Trigonal W2TiReS8 from first principles

W2TiReS8 was derived from W2MoReS8 (P3m1; itself made from MoS2 by substitution) by replacing Mo by Ti.

Method
The geometry is from PBE+D3(BJ) (GPAW, 550 eV cutoff) under symmetry constraints.

Computing times, on virtual CPUs of a shared server
Method | k-points | One run
PBE+D3(BJ) (GPAW) | 11×11×1 | 4.3 min on 8 CPUs
One run is the wall time to compute the 12-atom cell from scratch, at fixed geometry with those k-points, plus any analysis of its bands, orbitals and charges, which differs between methods.

A machine-learned potential finds that this structure, once disturbed, distorts and gains at least 11 meV per atom. The density of states is a broadened average over interpolated bands, and can be 20% or more from the value at the Fermi level itself. The orbitals' densities at the program's own Fermi level add up to more than the PBE+D3(BJ) density of states. Two such values in three are over 10% too low, and some by half. The formation energy's elemental references include the S8 molecule. The spins were started parallel, and another order may lie lower.

Structure
{"space_group": "P3m1 (No. 156)", "abc_angstrom": [3.197, 3.197, 23.696], "angles": [90, 90, 120], "sites": [["S", "1b", 0.3333, 0.6667, 0.3115], ["S", "1a", 0, 0, 0.1892], ["S", "1b", 0.3333, 0.6667, 0.4432], ["S", "1a", 0, 0, 0.0576], ["S", "1b", 0.3333, 0.6667, 0.8062], ["S", "1a", 0, 0, 0.692], ["S", "1b", 0.3333, 0.6667, 0.9355], ["S", "1a", 0, 0, 0.5645], ["Ti", "1a", 0, 0, 0.8715], ["W", "1b", 0.3333, 0.6667, 0.1235], ["W", "1a", 0, 0, 0.3774], ["Re", "1b", 0.3333, 0.6667, 0.6279]]}

Properties
Method | Formation energy (eV/atom) | Spin moment per atom (μB) | Volume per atom (Å³) | Density of states within 0.4 eV of E_F (states/eV per atom)
PBE+D3(BJ) | −0.900 | 0.03 | 17.48 | 0.30

It has no band gap in PBE+D3(BJ), and the states at the Fermi level are mainly Re d and Ti d.